Relaxed structures: ZrNb3C2N2

In ZrNb3C2N2, every Nb atom was replaced by V or Mo. Each began in the structure of ZrNb3C2N2, and the atoms and the lattice relaxed within its symmetry.

ZrNb3C2N2 (Pmmm), relaxed in PBEsol:
{"group": "Pmmm", "cell": {"a": 3.146, "b": 4.484, "c": 6.283}, "sites": [["C", "1a", 0, 0, 0], ["C", "1c", 0, 0, 0.5], ["N", "2t", 0.5, 0.5, 0.2455], ["Nb", "1e", 0, 0.5, 0], ["Nb", "2s", 0.5, 0, 0.2485], ["Zr", "1g", 0, 0.5, 0.5]]}

ZrV3C2N2 (Pmmm), unstable to distortion according to a learned potential, relaxed in PBEsol:
{"group": "Pmmm", "cell": {"a": 2.973, "b": 4.308, "c": 5.948}, "sites": [["C", "1a", 0, 0, 0], ["C", "1c", 0, 0, 0.5], ["N", "2t", 0.5, 0.5, 0.2313], ["V", "1e", 0, 0.5, 0], ["V", "2s", 0.5, 0, 0.2413], ["Zr", "1g", 0, 0.5, 0.5]]}

ZrMo3C2N2 (Pmmm), unstable to distortion according to a learned potential, relaxed in PBEsol:
{"group": "Pmmm", "cell": {"a": 3.082, "b": 4.437, "c": 6.137}, "sites": [["C", "1a", 0, 0, 0], ["C", "1c", 0, 0, 0.5], ["Mo", "1e", 0, 0.5, 0], ["Mo", "2s", 0.5, 0, 0.2526], ["N", "2t", 0.5, 0.5, 0.2422], ["Zr", "1g", 0, 0.5, 0.5]]}

ZrMo3C2N2 (Pmmm), held on the lattice of ZrNb3C2N2, relaxed in r2SCAN:
{"group": "Pmmm", "cell": {"a": 3.168, "b": 4.521, "c": 6.327}, "sites": [["C", "1a", 0, 0, 0], ["C", "1c", 0, 0, 0.5], ["Mo", "1e", 0, 0.5, 0], ["Mo", "2s", 0.5, 0, 0.2617], ["N", "2t", 0.5, 0.5, 0.2441], ["Zr", "1g", 0, 0.5, 0.5]]}

ZrMo3C2N2 (Pmmm), held on the lattice of ZrNb3C2N2, relaxed in PBEsol:
{"group": "Pmmm", "cell": {"a": 3.146, "b": 4.484, "c": 6.283}, "sites": [["C", "1a", 0, 0, 0], ["C", "1c", 0, 0, 0.5], ["Mo", "1e", 0, 0.5, 0], ["Mo", "2s", 0.5, 0, 0.2557], ["N", "2t", 0.5, 0.5, 0.2422], ["Zr", "1g", 0, 0.5, 0.5]]}
